Relaxed structures: LiIn2BiSe2

In LiIn2BiSe2, a fraction x of the Se atoms was replaced by S. Every composition used one cell of 12 atoms with 4 of these sites, and the atoms and the lattice relaxed.

LiIn2BiSe2 (I-4m2), relaxed in PBEsol (our DFT code):
{"group": "I-4m2", "cell": {"a": 4.443, "c": 17.867}, "sites": [["Bi", "2c", 0, 0.5, 0.25], ["In", "4e", 0, 0, 0.3496], ["Li", "2a", 0, 0, 0], ["Se", "4f", 0, 0.5, 0.5682]]}

LiIn2BiSe2 (I-4m2), relaxed in optB88-vdW (CP2K):
{"group": "I-4m2", "cell": {"a": 4.536, "c": 18.122}, "sites": [["Bi", "2d", 0, 0.5, 0.75], ["In", "4e", 0, 0, 0.3507], ["Li", "2a", 0, 0, 0], ["Se", "4f", 0, 0.5, 0.0664]]}

Li2In4Bi2Se3S (C2), relaxed in PBEsol (our DFT code):
{"group": "C2", "cell": {"a": 6.248, "b": 17.647, "c": 6.248, "beta": 90.34}, "sites": [["Bi", "2a", 0, 0.4971, 0], ["Bi", "2b", 0, 0.9992, 0.5], ["In", "4c", 0.247, 0.3972, 0.744], ["In", "4c", 0.249, 0.6001, 0.2461], ["Li", "4c", 0.2392, 0.254, 0.2619], ["S", "2b", 0, 0.3204, 0.5], ["Se", "2a", 0, 0.1839, 0], ["Se", "2a", 0, 0.8146, 0], ["Se", "2b", 0, 0.6824, 0.5]]}

Li2In4Bi2Se3S (C2), relaxed in HSE06 (our DFT code):
{"group": "C2", "cell": {"a": 6.247, "b": 18.044, "c": 6.248, "beta": 90.31}, "sites": [["Bi", "2a", 0, 0.499, 0], ["Bi", "2b", 0, 0.9975, 0.5], ["In", "4c", 0.2462, 0.8994, 0.244], ["In", "4c", 0.2496, 0.098, 0.7467], ["Li", "4c", 0.2395, 0.7536, 0.7617], ["S", "2a", 0, 0.8235, 0], ["Se", "2a", 0, 0.1789, 0], ["Se", "2b", 0, 0.3187, 0.5], ["Se", "2b", 0, 0.6804, 0.5]]}

LiIn2BiSeS (Imm2), relaxed in r2SCAN (our DFT code):
{"group": "Imm2", "cell": {"a": 4.388, "b": 4.428, "c": 17.715}, "sites": [["Bi", "2b", 0, 0.5, 0.7465], ["In", "2a", 0, 0, 0.3492], ["In", "2a", 0, 0, 0.6455], ["Li", "2a", 0, 0, 0.0071], ["S", "2b", 0, 0.5, 0.0696], ["Se", "2b", 0, 0.5, 0.4322]]}

LiIn2BiSeS (Imm2), relaxed in PBEsol (our DFT code):
{"group": "Imm2", "cell": {"a": 4.369, "b": 4.419, "c": 17.421}, "sites": [["Bi", "2b", 0, 0.5, 0.7463], ["In", "2a", 0, 0, 0.3507], ["In", "2a", 0, 0, 0.6438], ["Li", "2a", 0, 0, 0.0078], ["S", "2b", 0, 0.5, 0.0668], ["Se", "2b", 0, 0.5, 0.4346]]}

LiIn2BiSeS (Imm2), relaxed in r2SCAN+D3(BJ) (our DFT code):
{"group": "Imm2", "cell": {"a": 4.364, "b": 4.426, "c": 17.412}, "sites": [["Bi", "2b", 0, 0.5, 0.7461], ["In", "2a", 0, 0, 0.3504], ["In", "2a", 0, 0, 0.6444], ["Li", "2a", 0, 0, 0.0076], ["S", "2b", 0, 0.5, 0.0675], ["Se", "2b", 0, 0.5, 0.4339]]}

LiIn2BiSeS (Imm2), relaxed in HSE06 (our DFT code):
{"group": "Imm2", "cell": {"a": 4.371, "b": 4.414, "c": 17.827}, "sites": [["Bi", "2b", 0, 0.5, 0.7465], ["In", "2a", 0, 0, 0.3484], ["In", "2a", 0, 0, 0.6463], ["Li", "2a", 0, 0, 0.0071], ["S", "2b", 0, 0.5, 0.0708], ["Se", "2b", 0, 0.5, 0.431]]}

LiIn2BiSeS (Imm2), relaxed in optB88-vdW (CP2K):
{"group": "Imm2", "cell": {"a": 4.466, "b": 4.509, "c": 17.625}, "sites": [["Bi", "2a", 0, 0, 0.2536], ["In", "2b", 0, 0.5, 0.3575], ["In", "2b", 0, 0.5, 0.648], ["Li", "2b", 0, 0.5, 0.9926], ["S", "2a", 0, 0, 0.935], ["Se", "2a", 0, 0, 0.5632]]}

Li2In4Bi2SeS3 (C2), relaxed in PBEsol (our DFT code):
{"group": "C2", "cell": {"a": 6.185, "b": 17.155, "c": 6.185, "beta": 90.39}, "sites": [["Bi", "2a", 0, 0.4969, 0], ["Bi", "2b", 0, 0.9992, 0.5], ["In", "4c", 0.2466, 0.1042, 0.7568], ["In", "4c", 0.2488, 0.8931, 0.2541], ["Li", "4c", 0.24, 0.254, 0.239], ["S", "2a", 0, 0.1832, 0], ["S", "2a", 0, 0.8159, 0], ["S", "2b", 0, 0.3143, 0.5], ["Se", "2b", 0, 0.6881, 0.5]]}

Li2In4Bi2SeS3 (C2), relaxed in HSE06 (our DFT code):
{"group": "C2", "cell": {"a": 6.178, "b": 17.592, "c": 6.178, "beta": 90.3}, "sites": [["Bi", "2a", 0, 0.4991, 0], ["Bi", "2b", 0, 0.9974, 0.5], ["In", "4c", 0.2458, 0.6015, 0.2566], ["In", "4c", 0.2495, 0.3958, 0.7535], ["Li", "4c", 0.2404, 0.7535, 0.7394], ["S", "2a", 0, 0.8186, 0], ["S", "2b", 0, 0.32, 0.5], ["S", "2b", 0, 0.6796, 0.5], ["Se", "2a", 0, 0.1837, 0]]}

LiIn2BiS2 (I-4m2), relaxed in r2SCAN (our DFT code):
{"group": "I-4m2", "cell": {"a": 4.366, "c": 17.189}, "sites": [["Bi", "2c", 0, 0.5, 0.25], ["In", "4e", 0, 0, 0.3558], ["Li", "2a", 0, 0, 0], ["S", "4f", 0, 0.5, 0.5662]]}

LiIn2BiS2 (I-4m2), relaxed in PBEsol (our DFT code):
{"group": "I-4m2", "cell": {"a": 4.356, "c": 16.855}, "sites": [["Bi", "2c", 0, 0.5, 0.25], ["In", "4e", 0, 0, 0.3579], ["Li", "2a", 0, 0, 0], ["S", "4f", 0, 0.5, 0.5632]]}

LiIn2BiS2 (I-4m2), relaxed in r2SCAN+D3(BJ) (our DFT code):
{"group": "I-4m2", "cell": {"a": 4.36, "c": 16.826}, "sites": [["Bi", "2c", 0, 0.5, 0.25], ["In", "4e", 0, 0, 0.3573], ["Li", "2a", 0, 0, 0], ["S", "4f", 0, 0.5, 0.5639]]}

LiIn2BiS2 (I-4m2), relaxed in HSE06 (our DFT code):
{"group": "I-4m2", "cell": {"a": 4.346, "c": 17.341}, "sites": [["Bi", "2c", 0, 0.5, 0.25], ["In", "4e", 0, 0, 0.3548], ["Li", "2a", 0, 0, 0], ["S", "4f", 0, 0.5, 0.5677]]}

LiIn2BiS2 (I-4m2), relaxed in optB88-vdW (CP2K):
{"group": "I-4m2", "cell": {"a": 4.452, "c": 16.983}, "sites": [["Bi", "2c", 0, 0.5, 0.25], ["In", "4e", 0, 0, 0.3595], ["Li", "2a", 0, 0, 0], ["S", "4f", 0, 0.5, 0.5607]]}
